Crystal record: Sb6TeO12 (R-3)

Sb6TeO12 was modelled from Bi6TeO12 (R-3) by replacing Bi by Sb.

How was it computed?
VASP relaxed the cell in r2SCAN, with PBE PAW potentials (O, Sb, Te), a 520 eV cutoff, Gaussian smearing of 0.02 eV. That geometry also served for the hybrid HSE06 (VASP). A copy was also relaxed with PBEsol (VASP).

Computing times, on virtual CPUs of a shared Intel Xeon server
Method | k-points | One run
r2SCAN (VASP) | 3×3×3 | 4.4 min on 1 CPU
PBEsol (VASP) | 3×3×3 | 2.3 min on 1 CPU
MS2 (VASP) | 3×3×3 | 6.8 min on 1 CPU
HSE06 (VASP) | 2×2×2 | 3.1 min on 6 CPUs
DD-RSH-CAM (VASP) | 2×2×2 | 3.5 min on 6 CPUs
One run is the wall time to compute the 19-atom cell from scratch, at fixed geometry with those k-points, plus any analysis of its bands, orbitals and charges, which differs between methods. One run of DD-RSH-CAM (VASP) leaves out the run for its permittivity.

Spin-orbit coupling is left out of the properties listed below, though the crystal holds Sb and Te.

Where are the atoms?
The crystal is trigonal (R-3). Its primitive cell in extended XYZ format, in Å:
19
Lattice="5.4971 3.1738 3.0374 -5.4971 3.1738 3.0374 0 -6.3475 3.0374" pbc="T T T"
O 5.053 -1.634 5.005
O -5.053 1.634 4.108
O -1.111 5.194 5.005
O 1.111 -5.194 4.108
O -3.942 -3.559 5.005
O 3.942 3.559 4.108
O -0.555 1.653 3.442
O 0.555 -1.653 5.67
O -1.154 -1.307 3.442
O 1.154 1.307 5.67
O 1.709 -0.346 3.442
O -1.709 0.346 5.67
Te 0 0 0
Sb -0.666 1.99 6.106
Sb 0.666 -1.99 3.007
Sb -1.391 -1.572 6.106
Sb 1.391 1.572 3.007
Sb 2.056 -0.419 6.106
Sb -2.056 0.419 3.007

What does the calculation predict?
Property | Method and value
Band gap (eV) | r2SCAN gives 3.31, HSE06 gives 4.03, PBEsol gives 2.43
Formation energy (eV/atom) | r2SCAN gives −1.371, PBEsol gives −1.305
Volume per atom (Å³) | r2SCAN gives 16.73, PBEsol gives 15.69
Mean static permittivity | PBEsol gives 15.4

In r2SCAN the gap is indirect; the valence edge is mainly O p and Sb s; the conduction edge is mainly O p, Sb p and Te s.

What is known of its stability?
At 0 K, PBEsol finds no imaginary vibration at the zone centre.